Relaxed structures: TaW3S5Se3

One point defect at a time was put into TaW3S5Se3: S vacancy (site 2 of 5); S vacancy (site 5 of 5); W vacancy (next to 2 S and 4 Se). The perfect cell has 24 atoms. Its lattice was held, and the atoms relaxed.

TaW3S5Se3 (Pm), relaxed in r2SCAN+D3(BJ):
{"group": "Pm", "cell": {"a": 5.641, "b": 3.257, "c": 12.597, "beta": 90.43}, "sites": [["S", "1a", 0.3358, 0, 0.1264], ["S", "1a", 0.6591, 0, 0.6264], ["S", "1a", 0.6628, 0, 0.8771], ["S", "1b", 0.8342, 0.5, 0.1236], ["S", "1b", 0.8389, 0.5, 0.3674], ["Se", "1a", 0.3399, 0, 0.3799], ["Se", "1b", 0.1628, 0.5, 0.62], ["Se", "1b", 0.1678, 0.5, 0.8837], ["Ta", "1b", 0.8165, 0.5, 0.752], ["W", "1a", 0.3412, 0, 0.7518], ["W", "1a", 0.6738, 0, 0.2459], ["W", "1b", 0.1672, 0.5, 0.2459]]}

TaW3S5Se3 (Pm), relaxed in rVV10:
{"group": "Pm", "cell": {"a": 5.723, "b": 3.305, "c": 12.7, "beta": 90.57}, "sites": [["S", "1a", 0.3361, 0, 0.1255], ["S", "1a", 0.6578, 0, 0.6258], ["S", "1a", 0.6627, 0, 0.8779], ["S", "1b", 0.8343, 0.5, 0.1224], ["S", "1b", 0.8403, 0.5, 0.368], ["Se", "1a", 0.3416, 0, 0.3814], ["Se", "1b", 0.161, 0.5, 0.6182], ["Se", "1b", 0.1676, 0.5, 0.8856], ["Ta", "1b", 0.8164, 0.5, 0.752], ["W", "1a", 0.3397, 0, 0.7518], ["W", "1a", 0.6748, 0, 0.2456], ["W", "1b", 0.1678, 0.5, 0.2457]]}

A neutral S vacancy (site 2 of 5) in TaW3S5Se3 (Pm), 24-atom cell, relaxed in r2SCAN+D3(BJ):
23
Lattice="-5.6412 3.2569 -0.0208 5.6412 3.2569 0.0208 -0.0491 3.2569 -12.597" pbc="T T T"
Se 0.885 4.885 -11.13
S -1.963 6.513 -11.058
Se 0.884 8.142 -11.131
S 3.678 6.515 -11.037
Ta -1.089 4.885 -9.479
W -3.772 6.512 -9.487
W 1.869 6.515 -9.466
Ta -1.09 8.142 -9.48
S -1.973 3.258 -7.9
S -1.972 6.513 -7.9
Se -4.772 4.885 -7.825
Se 0.872 4.885 -7.806
Se 1.911 3.265 -4.769
Se 1.911 6.506 -4.769
S -0.893 4.885 -4.62
W 0.9 1.628 -3.089
W -1.807 3.221 -3.101
W 3.834 3.293 -3.08
W 0.952 4.885 -3.086
S -0.926 1.628 -1.553
S 1.924 3.227 -1.594
S -3.717 3.286 -1.614
S -0.958 4.885 -1.569

A neutral S vacancy (site 2 of 5) in TaW3S5Se3 (Pm), 24-atom cell, relaxed in rVV10:
23
Lattice="-5.7233 3.3048 -0.0277 5.7233 3.3048 0.0277 -0.0648 3.3048 -12.6999" pbc="T T T"
Se 0.882 4.957 -11.238
S -2.007 6.609 -11.155
Se 0.881 8.262 -11.24
S 3.717 6.61 -11.128
Ta -1.119 4.957 -9.554
W -3.848 6.608 -9.564
Ta -1.12 8.262 -9.554
W 1.875 6.612 -9.536
S -2.019 3.306 -7.954
S -2.019 6.609 -7.954
Se -4.862 4.957 -7.866
Se 0.864 4.957 -7.843
Se 1.946 3.312 -4.831
Se 1.946 6.602 -4.831
S -0.903 4.957 -4.674
W 0.911 1.652 -3.118
W -1.826 3.265 -3.133
W 3.897 3.345 -3.105
W 0.968 4.957 -3.114
S -0.939 1.652 -1.554
S -3.77 3.334 -1.628
S 1.953 3.276 -1.6
S -0.971 4.957 -1.575

A neutral S vacancy (site 5 of 5) in TaW3S5Se3 (Pm), 24-atom cell, relaxed in r2SCAN+D3(BJ):
23
Lattice="-5.6412 3.2569 -0.0208 5.6412 3.2569 0.0208 -0.0491 3.2569 -12.597" pbc="T T T"
S -1.956 6.514 -11.173
Se 0.873 4.85 -11.107
Se 0.873 8.178 -11.107
S 3.7 6.514 -10.985
Ta -1.136 4.997 -9.47
W -3.66 6.514 -9.481
W 1.819 6.514 -9.464
Ta -1.136 8.03 -9.47
S -1.976 3.257 -7.944
Se -4.746 4.914 -7.833
Se 0.895 4.857 -7.812
Se 1.918 3.257 -4.773
Se 1.913 6.514 -4.775
S -0.912 4.886 -4.625
S 4.729 4.885 -4.605
W 0.947 1.628 -3.091
W -1.838 3.257 -3.099
W 3.805 3.257 -3.076
W 0.947 4.885 -3.091
S -0.925 1.629 -1.555
S -3.739 3.257 -1.602
S 1.903 3.257 -1.58
S -0.925 4.885 -1.555

A neutral S vacancy (site 5 of 5) in TaW3S5Se3 (Pm), 24-atom cell, relaxed in rVV10:
23
Lattice="-5.7233 3.3048 -0.0277 5.7233 3.3048 0.0277 -0.0648 3.3048 -12.6999" pbc="T T T"
S -2 6.61 -11.283
Se 0.869 4.923 -11.214
Se 0.869 8.296 -11.214
S 3.74 6.61 -11.079
W -3.728 6.61 -9.561
Ta -1.174 5.072 -9.549
W 1.831 6.61 -9.539
Ta -1.174 8.147 -9.549
S -2.021 3.305 -8
Se 0.883 4.93 -7.855
Se -4.84 4.985 -7.883
Se 1.951 3.305 -4.83
Se 1.946 6.61 -4.831
S -0.921 4.958 -4.673
S 4.802 4.957 -4.645
W 0.962 1.652 -3.112
W -1.862 3.305 -3.124
W 3.863 3.305 -3.094
W 0.962 4.957 -3.112
S -0.938 1.653 -1.554
S -3.793 3.305 -1.609
S 1.931 3.305 -1.579
S -0.938 4.957 -1.554

A neutral W vacancy (next to 2 S and 4 Se) in TaW3S5Se3 (Pm), 24-atom cell, relaxed in r2SCAN+D3(BJ):
23
Lattice="-5.6412 3.2569 -0.0208 5.6412 3.2569 0.0208 -0.0491 3.2569 -12.597" pbc="T T T"
Se 0.751 5.307 -11.305
Se 0.751 7.719 -11.305
S 3.756 6.513 -10.869
S -2.248 6.513 -10.806
Ta -1.053 5.033 -9.357
W 1.841 6.513 -9.353
Ta -1.053 7.994 -9.357
Se 1.056 4.741 -7.958
Se -4.585 5.028 -7.978
S -1.92 3.256 -7.839
S -1.671 6.513 -7.582
Se 1.875 3.256 -4.818
Se 1.866 6.513 -4.822
S -0.945 4.874 -4.673
S 4.697 4.895 -4.652
W 0.907 1.628 -3.134
W -1.881 3.256 -3.143
W 3.775 3.256 -3.137
W 0.907 4.884 -3.134
S -0.97 1.627 -1.601
S -3.783 3.256 -1.64
S 1.885 3.256 -1.645
S -0.97 4.885 -1.601

A neutral W vacancy (next to 2 S and 4 Se) in TaW3S5Se3 (Pm), 24-atom cell, relaxed in rVV10:
23
Lattice="-5.7233 3.3048 -0.0277 5.7233 3.3048 0.0277 -0.0648 3.3048 -12.6999" pbc="T T T"
Se 0.76 5.361 -11.403
Se 0.76 7.857 -11.403
S 3.798 6.609 -10.975
S -2.283 6.609 -10.93
Ta -1.094 5.103 -9.445
W 1.862 6.609 -9.43
Ta -1.094 8.115 -9.445
Se 1.044 4.813 -8.007
Se -4.679 5.1 -8.035
S -1.962 3.304 -7.899
S -1.719 6.609 -7.65
Se 1.904 3.304 -4.869
Se 1.895 6.609 -4.873
S -0.957 4.945 -4.716
S 4.766 4.968 -4.689
W 0.918 1.652 -3.151
W -1.908 3.304 -3.163
W 3.831 3.304 -3.153
W 0.918 4.956 -3.151
S -0.987 1.65 -1.596
S -3.84 3.304 -1.64
S 1.912 3.304 -1.642
S -0.987 4.958 -1.596
